Trigonal AgLuS2 from first principles

This crystal was derived from KLuS2 (R-3m) by replacing K by Ag.

VASP relaxed the cell in PBEsol, with PBE PAW potentials (S, Ag, Lu), a 500 eV cutoff, Gaussian smearing of 0.02 eV. That geometry also served for the hybrid PBE0@PBE (GPAW). A copy was also relaxed with the machine-learned potential PET-MAD-S 1.6 and revTPSS (VASP).

Computing times, on virtual CPUs of a shared Intel Xeon server
Method | k-points | One run
PBEsol (VASP) | 8×8×8 | not given
revTPSS (VASP) | 8×8×8 | not given
PBE0@PBE (GPAW) | 5×5×5 | 8 min on 2 CPUs
PET-MAD-S 1.6 | n/a | under 1 s on 1 CPU
One run is the wall time to compute the 4-atom cell from scratch, at fixed geometry with those k-points, plus any analysis of its bands, orbitals and charges, which differs between methods.

A machine-learned potential finds that this structure, once disturbed, distorts and gains at least 46 meV per atom. The PBE0@PBE k-mesh misses a band edge, which was reached by a step of 0.09 eV along the PBEsol bands. The formation energy's elemental references include the S8 molecule.

Property | Method and value
Band gap (eV) | PBEsol gives 1.84, PBE0@PBE gives 3.82, revTPSS gives 1.82
Formation energy (eV/atom) | PBEsol gives −1.268, PET-MAD-S 1.6 gives −1.541
Volume per atom (Å³) | PBEsol gives 19.73, PET-MAD-S 1.6 gives 20.69, revTPSS gives 18.99
Mean static permittivity | PBEsol gives 25.4
Bulk modulus (GPa) | PBEsol gives 80, PET-MAD-S 1.6 gives 85
Harmonic-mean electron mass (m_e) | PBEsol gives 0.569, revTPSS gives 0.516

In PBEsol the gap is indirect; the valence edge is mainly S p and Ag d; the conduction edge is mainly Lu d. Local-orbital vdW-DF in the program SIESTA disagrees on the volume per atom, giving 22.23 Å³.

At 0 K, PBEsol finds no imaginary vibration at the zone centre.

The crystal is trigonal (R-3m). Its primitive cell in POSCAR format:
AgLuS2
1.0
-3.8907 0 0
1.9453 -3.3694 0
1.9453 1.1231 6.0203
S Ag Lu
2 1 1
Direct
0.5059 0.7529 0.2588
0.4941 0.2471 0.7412
0 0 0
0 0.5 0.5

Lu has 6 S at 2.67 Å; Ag has 6 S at 2.73 Å.